Relaxed structures: YSc2AlN4

One point defect at a time was put into YSc2AlN4: N vacancy (next to 1 Al, 3 Sc and 2 Y); Al vacancy. The perfect cell has 32 atoms. Its lattice was held, and the atoms relaxed.

YSc2AlN4 (P2/m), relaxed in r2SCAN (VASP):
{"group": "P2/m", "cell": {"a": 5.542, "b": 3.198, "c": 5.574, "beta": 109.88}, "sites": [["Al", "1a", 0, 0, 0], ["N", "2m", 0.2391, 0, 0.739], ["N", "2n", 0.2294, 0.5, 0.2398], ["Sc", "1f", 0, 0.5, 0.5], ["Sc", "1g", 0.5, 0, 0.5], ["Y", "1e", 0.5, 0.5, 0]]}

A neutral N vacancy (next to 1 Al, 3 Sc and 2 Y) in YSc2AlN4 (P2/m), 32-atom cell, relaxed in r2SCAN (VASP):
31
Lattice="0 -6.3963 0 3.6706 -3.1982 5.2246 -7.4132 0 5.2756" pbc="T T T"
Al -0.029 -6.396 0.122
N 0.83 -4.831 1.258
N 0.83 -1.565 1.258
N -1.76 -6.396 1.352
N -1.856 -3.198 1.403
Sc -0.949 -4.766 2.621
Sc -0.949 -1.631 2.621
Sc -3.681 -6.396 2.651
Sc 1.71 -6.396 2.671
N -0.105 -6.396 3.909
N -0.081 -3.198 3.893
N -2.697 -4.803 3.999
N -2.697 -1.593 3.999
Al -1.745 -6.396 5.133
Al -1.841 -3.198 5.235
Y 0.911 -8.004 5.252
Y -4.63 -4.796 5.262
Y 0.911 -4.788 5.252
Y -4.63 -1.6 5.262
N -1.066 -7.992 6.492
N -1.066 -4.801 6.492
N -3.688 -3.198 6.63
Sc -0.054 -6.396 7.834
Sc -2.786 -8.042 7.894
Sc -2.786 -4.751 7.894
Sc -5.576 -3.198 7.888
N -1.898 -3.198 9.1
N -4.567 -7.96 9.231
N -1.973 -6.396 9.165
N -4.567 -4.833 9.231
Al -3.711 -6.396 10.371

A neutral N vacancy (next to 1 Al, 3 Sc and 2 Y) in YSc2AlN4 (P2/m), 32-atom cell, relaxed in LDA (VASP):
31
Lattice="0 -6.3143 0 3.6176 -3.1572 5.1549 -7.3104 0 5.2082" pbc="T T T"
Al -0.009 -6.314 0.06
N 0.823 -4.762 1.248
N 0.823 -1.552 1.248
N -1.756 -6.314 1.351
N -1.779 -3.157 1.352
Sc -3.623 -6.314 2.616
Sc 1.679 -6.314 2.636
Sc -0.935 -4.71 2.585
Sc 1.81 -3.157 2.581
Sc -0.935 -1.604 2.585
N -0.094 -6.314 3.846
N -0.079 -3.157 3.832
N -2.666 -4.738 3.93
N -2.666 -1.576 3.93
Al -1.732 -6.314 5.084
Y 0.893 -7.905 5.181
Y -4.566 -4.734 5.196
Y 0.893 -4.723 5.181
Al -1.832 -3.157 5.175
Y -4.566 -1.58 5.196
N -1.051 -7.885 6.418
N -1.051 -4.744 6.418
N -3.622 -3.157 6.541
Sc -0.056 -6.314 7.737
Sc -2.751 -7.932 7.795
Sc -2.751 -4.697 7.795
N -1.919 -6.314 9.033
N -1.907 -3.157 8.996
N -4.51 -7.868 9.1
N -4.51 -4.76 9.1
Al -3.697 -6.314 10.311

A neutral Al vacancy in YSc2AlN4 (P2/m), 32-atom cell, relaxed in r2SCAN (VASP):
{"group": "C2/m", "cell": {"a": 12.77, "b": 6.396, "c": 9.099, "beta": 90.35}, "sites": [["Al", "2b", 0, 0.5, 0], ["Al", "4i", 0.2477, 0.5, 0.5038], ["N", "4i", 0.0069, 0.5, 0.7492], ["N", "4i", 0.0088, 0, 0.7283], ["N", "4i", 0.2443, 0, 0.7475], ["N", "4i", 0.2483, 0.5, 0.7394], ["N", "8j", 0.128, 0.2842, 0.9919], ["N", "8j", 0.1336, 0.2564, 0.5032], ["Sc", "2c", 0, 0, 0.5], ["Sc", "2d", 0, 0.5, 0.5], ["Sc", "4i", 0.2409, 0, 0.9974], ["Sc", "8j", 0.1265, 0.2499, 0.7492], ["Y", "8j", 0.1212, 0.2487, 0.2445]]}

A neutral Al vacancy in YSc2AlN4 (P2/m), 32-atom cell, relaxed in LDA (VASP):
{"group": "C2/m", "cell": {"a": 12.595, "b": 6.314, "c": 8.976, "beta": 90.41}, "sites": [["Al", "2b", 0, 0.5, 0], ["Al", "4i", 0.2487, 0.5, 0.5019], ["N", "4i", 0.0075, 0.5, 0.749], ["N", "4i", 0.0095, 0, 0.7286], ["N", "4i", 0.2445, 0, 0.7467], ["N", "4i", 0.2482, 0.5, 0.741], ["N", "8j", 0.1287, 0.2827, 0.9915], ["N", "8j", 0.1328, 0.2557, 0.5032], ["Sc", "2c", 0, 0, 0.5], ["Sc", "2d", 0, 0.5, 0.5], ["Sc", "4i", 0.2406, 0, 0.9975], ["Sc", "8j", 0.1268, 0.2499, 0.7493], ["Y", "8j", 0.1208, 0.2483, 0.2439]]}
